Relaxed structures: RhIn

Biaxial strain was applied to RhIn in the (001) plane. Positive strain is tensile. The atoms and the rest of the lattice relaxed, so that the only stress is the imposed one.

RhIn (Pm-3m), relaxed in HSE03 (our DFT code):
{"group": "Pm-3m", "cell": {"a": 3.201}, "sites": [["In", "1b", 0.5, 0.5, 0.5], ["Rh", "1a", 0, 0, 0]]}

RhIn (Pm-3m), -1% biaxial strain in the (001) plane, relaxed in r2SCAN (our DFT code):
{"group": "P4/mmm", "cell": {"a": 3.172, "c": 3.278}, "sites": [["In", "1d", 0.5, 0.5, 0.5], ["Rh", "1a", 0, 0, 0]]}

RhIn (Pm-3m), -1% biaxial strain in the (001) plane, relaxed in PBEsol (our DFT code):
{"group": "P4/mmm", "cell": {"a": 3.157, "c": 3.267}, "sites": [["In", "1d", 0.5, 0.5, 0.5], ["Rh", "1a", 0, 0, 0]]}

RhIn (Pm-3m), -1% biaxial strain in the (001) plane, relaxed in BEEF-vdW (VASP):
{"group": "P4/mmm", "cell": {"a": 3.223, "c": 3.334}, "sites": [["In", "1d", 0.5, 0.5, 0.5], ["Rh", "1a", 0, 0, 0]]}

RhIn (Pm-3m), -1% biaxial strain in the (001) plane, relaxed in r2SCAN+rVV10 (VASP):
{"group": "P4/mmm", "cell": {"a": 3.168, "c": 3.276}, "sites": [["In", "1d", 0.5, 0.5, 0.5], ["Rh", "1a", 0, 0, 0]]}

RhIn (Pm-3m), -1% biaxial strain in the (001) plane, relaxed in HSE03 (our DFT code):
{"group": "P4/mmm", "cell": {"a": 3.169, "c": 3.28}, "sites": [["In", "1d", 0.5, 0.5, 0.5], ["Rh", "1a", 0, 0, 0]]}

RhIn (Pm-3m), -1% biaxial strain in the (001) plane, relaxed in HSE06 (our DFT code):
{"group": "P4/mmm", "cell": {"a": 3.166, "c": 3.271}, "sites": [["In", "1d", 0.5, 0.5, 0.5], ["Rh", "1a", 0, 0, 0]]}

RhIn (Pm-3m), -2% biaxial strain in the (001) plane, relaxed in r2SCAN (our DFT code):
{"group": "P4/mmm", "cell": {"a": 3.14, "c": 3.334}, "sites": [["In", "1d", 0.5, 0.5, 0.5], ["Rh", "1a", 0, 0, 0]]}

RhIn (Pm-3m), -2% biaxial strain in the (001) plane, relaxed in PBEsol (our DFT code):
{"group": "P4/mmm", "cell": {"a": 3.125, "c": 3.324}, "sites": [["In", "1d", 0.5, 0.5, 0.5], ["Rh", "1a", 0, 0, 0]]}

RhIn (Pm-3m), -2% biaxial strain in the (001) plane, relaxed in BEEF-vdW (VASP):
{"group": "P4/mmm", "cell": {"a": 3.19, "c": 3.39}, "sites": [["In", "1d", 0.5, 0.5, 0.5], ["Rh", "1a", 0, 0, 0]]}

RhIn (Pm-3m), -2% biaxial strain in the (001) plane, relaxed in r2SCAN+rVV10 (VASP):
{"group": "P4/mmm", "cell": {"a": 3.136, "c": 3.331}, "sites": [["In", "1d", 0.5, 0.5, 0.5], ["Rh", "1a", 0, 0, 0]]}

RhIn (Pm-3m), -2% biaxial strain in the (001) plane, relaxed in HSE03 (our DFT code):
{"group": "P4/mmm", "cell": {"a": 3.137, "c": 3.338}, "sites": [["In", "1d", 0.5, 0.5, 0.5], ["Rh", "1a", 0, 0, 0]]}

RhIn (Pm-3m), -2% biaxial strain in the (001) plane, relaxed in HSE06 (our DFT code):
{"group": "P4/mmm", "cell": {"a": 3.134, "c": 3.334}, "sites": [["In", "1d", 0.5, 0.5, 0.5], ["Rh", "1a", 0, 0, 0]]}

RhIn (Pm-3m), -3% biaxial strain in the (001) plane, relaxed in r2SCAN (our DFT code):
{"group": "P4/mmm", "cell": {"a": 3.108, "c": 3.388}, "sites": [["In", "1d", 0.5, 0.5, 0.5], ["Rh", "1a", 0, 0, 0]]}

RhIn (Pm-3m), -3% biaxial strain in the (001) plane, relaxed in PBEsol (our DFT code):
{"group": "P4/mmm", "cell": {"a": 3.093, "c": 3.378}, "sites": [["In", "1d", 0.5, 0.5, 0.5], ["Rh", "1a", 0, 0, 0]]}

RhIn (Pm-3m), -3% biaxial strain in the (001) plane, relaxed in BEEF-vdW (VASP):
{"group": "P4/mmm", "cell": {"a": 3.158, "c": 3.444}, "sites": [["In", "1d", 0.5, 0.5, 0.5], ["Rh", "1a", 0, 0, 0]]}

RhIn (Pm-3m), -3% biaxial strain in the (001) plane, relaxed in LDA (GPAW):
{"group": "P4/mmm", "cell": {"a": 3.07, "c": 3.353}, "sites": [["In", "1d", 0.5, 0.5, 0.5], ["Rh", "1a", 0, 0, 0]]}

RhIn (Pm-3m), -3% biaxial strain in the (001) plane, relaxed in r2SCAN+rVV10 (VASP):
{"group": "P4/mmm", "cell": {"a": 3.104, "c": 3.386}, "sites": [["In", "1d", 0.5, 0.5, 0.5], ["Rh", "1a", 0, 0, 0]]}

RhIn (Pm-3m), -3% biaxial strain in the (001) plane, relaxed in HSE03 (our DFT code):
{"group": "P4/mmm", "cell": {"a": 3.105, "c": 3.385}, "sites": [["In", "1d", 0.5, 0.5, 0.5], ["Rh", "1a", 0, 0, 0]]}

RhIn (Pm-3m), -3% biaxial strain in the (001) plane, relaxed in HSE06 (our DFT code):
{"group": "P4/mmm", "cell": {"a": 3.102, "c": 3.38}, "sites": [["In", "1d", 0.5, 0.5, 0.5], ["Rh", "1a", 0, 0, 0]]}

RhIn (Pm-3m), -3% biaxial strain in the (001) plane, other dimensions held, relaxed in r2SCAN (our DFT code):
{"group": "P4/mmm", "cell": {"a": 3.108, "c": 3.204}, "sites": [["In", "1d", 0.5, 0.5, 0.5], ["Rh", "1a", 0, 0, 0]]}

RhIn (Pm-3m), -3% biaxial strain in the (001) plane, other dimensions held, relaxed in PBEsol (our DFT code):
{"group": "P4/mmm", "cell": {"a": 3.093, "c": 3.189}, "sites": [["In", "1d", 0.5, 0.5, 0.5], ["Rh", "1a", 0, 0, 0]]}

RhIn (Pm-3m), -3% biaxial strain in the (001) plane, other dimensions held, relaxed in BEEF-vdW (VASP):
{"group": "P4/mmm", "cell": {"a": 3.158, "c": 3.255}, "sites": [["In", "1d", 0.5, 0.5, 0.5], ["Rh", "1a", 0, 0, 0]]}

RhIn (Pm-3m), -3% biaxial strain in the (001) plane, other dimensions held, relaxed in r2SCAN+rVV10 (VASP):
{"group": "P4/mmm", "cell": {"a": 3.104, "c": 3.2}, "sites": [["In", "1d", 0.5, 0.5, 0.5], ["Rh", "1a", 0, 0, 0]]}

RhIn (Pm-3m), -3% biaxial strain in the (001) plane, other dimensions held, relaxed in HSE03 (our DFT code):
{"group": "P4/mmm", "cell": {"a": 3.105, "c": 3.201}, "sites": [["In", "1d", 0.5, 0.5, 0.5], ["Rh", "1a", 0, 0, 0]]}

RhIn (Pm-3m), -3% biaxial strain in the (001) plane, other dimensions held, relaxed in HSE06 (our DFT code):
{"group": "P4/mmm", "cell": {"a": 3.102, "c": 3.198}, "sites": [["In", "1d", 0.5, 0.5, 0.5], ["Rh", "1a", 0, 0, 0]]}
